Relaxed structures: ScInSb2Te6

One point defect at a time was put into a sheet of ScInSb2Te6: Te vacancy (site 3 of 6); Te vacancy (site 6 of 6); In-on-Sb antisite (site 1 of 2). The perfect cell has 20 atoms. Its lattice was held, and the atoms relaxed.

A neutral Te vacancy (site 3 of 6) in a sheet of ScInSb2Te6, 20-atom cell, relaxed in PBEsol (VASP):
19
Lattice="0 -8.3742 0 7.3331 4.1871 0 0 0 20.2443" pbc="T T F"
Te 4.819 -4.187 6.365
Te 1.367 -6.261 6.843
Te 1.367 -2.113 6.843
Te 4.758 0 6.836
In 6.093 -2.232 7.989
In 6.093 2.232 7.989
Sc 2.717 -4.187 8.193
Sc 2.425 0 8.438
Te 3.656 -6.22 10.103
Te 7.293 -4.187 10.079
Te 3.656 -2.154 10.103
Sb 1.102 -6.026 11.923
Sb 1.102 -2.348 11.923
Sb 5.046 0 12.082
Sb 4.892 -4.187 12.163
Te 2.349 0 13.311
Te 2.472 -4.187 13.795
Te 6.108 -2.091 13.81
Te 6.108 2.091 13.81

A neutral Te vacancy (site 6 of 6) in a sheet of ScInSb2Te6, 20-atom cell, relaxed in PBEsol (VASP):
19
Lattice="0 -8.3742 0 7.3331 4.1871 0 0 0 20.2443" pbc="T T F"
Te 1.478 -6.285 6.601
Te 1.478 -2.09 6.601
Te 4.885 -4.187 6.688
Te 4.757 0 6.753
In 6.312 -2.053 7.944
In 6.312 2.053 7.944
Sc 2.507 -4.187 8.212
Sc 2.373 0 8.331
Te 7.262 -4.187 10.025
Te 3.546 -6.26 10.064
Te 3.546 -2.115 10.064
Te 0.012 -4.187 10.203
Sb 1.27 -6.413 12.01
Sb 1.27 -1.962 12.01
Sb 4.817 0 12.087
Sb 4.791 -4.187 12.169
Te 2.327 -4.187 13.704
Te 6.037 -2.048 13.722
Te 6.037 2.048 13.722

A neutral In-on-Sb antisite (site 1 of 2) in a sheet of ScInSb2Te6, 20-atom cell, relaxed in PBEsol (VASP):
20
Lattice="0 -8.3742 0 7.3331 4.1871 0 0 0 20.2443" pbc="T T F"
Te 1.588 -6.256 6.58
Te 1.588 -2.118 6.58
Te 4.837 -4.187 6.748
Te 4.816 0 6.772
In 6.41 -2.087 7.827
In 6.41 2.087 7.827
Sc 2.371 0 8.342
Sc 2.455 -4.187 8.382
Te 7.224 -4.187 9.976
Te 7.239 0 9.996
Te 3.557 -6.339 10.139
Te 3.557 -2.035 10.139
Sb 1.158 -6.297 11.979
Sb 1.158 -2.077 11.979
Sb 4.804 -4.187 12.181
In 4.82 0 12.182
Te 2.298 -4.187 13.729
Te 2.321 0 13.69
Te 6.027 -2.104 13.769
Te 6.027 2.104 13.769
